Monoclinic Ge6Si5C3 from first principles

The starting structure is that of Ge (Fd-3m), with 3/14 of the Ge replaced by C and 5/14 of the Ge replaced by Si in one ordered arrangement.

VASP relaxed the cell in r2SCAN, with PBE PAW potentials (C, Si, Ge_d), a 520 eV cutoff, Gaussian smearing of 0.1 eV. A copy was also relaxed with the machine-learned potential PET-OMAD-S.

Computing times, on virtual CPUs of a shared Intel Xeon server
Method | k-points | One run
r2SCAN (VASP) | 9×7×9 | not given
r2SCAN (GPAW) | 9×7×9 | 35 min on 8 CPUs
LAK (VASP) | 9×7×9 | not given
HSE06 (VASP) | 8×6×8 | not given
PET-OMAD-S | n/a | under 1 s on 1 CPU
One run is the wall time to compute the 14-atom cell from scratch, at fixed geometry with those k-points, plus any analysis of its bands, orbitals and charges, which differs between methods. HSE06 (VASP) takes its exact exchange from every second k-point along each axis.

The formation energy's elemental references include diamond-cubic C. The density of states is a broadened average over interpolated bands, and can be 20% or more from the value at the Fermi level itself.

The crystal is monoclinic (Cm). Its primitive cell in POSCAR format:
Ge6Si5C3
1.0
0 3.5864 0
-1.0382 0 5.0492
12.8811 -1.7932 -0.072
C Si Ge
3 5 6
Direct
0.497 0.7281 0.994
0.1421 0.1658 0.2841
0.3587 0.5869 0.7175
0.0791 0.309 0.1582
0.6381 0.9668 0.2761
0.7071 0.7421 0.4142
0.2958 0.3145 0.5917
0.7877 0.0321 0.5753
0.0043 0.9476 0.0087
0.5651 0.5873 0.1302
0.2095 0.4553 0.419
0.8566 0.7965 0.7132
0.4282 0.4559 0.8565
0.9306 0.1621 0.8613

Method | Formation energy (eV/atom) | Volume per atom (Å³) | Bulk modulus (GPa) | Density of states within 0.4 eV of E_F (states/eV per atom)
r2SCAN | 0.318 | 16.64 | n/a | 0.05
PET-OMAD-S | 0.296 | 16.48 | 108 | n/a

It has no band gap in r2SCAN.

At 0 K, PET-OMAD-S finds no imaginary vibration in a supercell of 56 atoms. In r2SCAN it is unstable against its elements.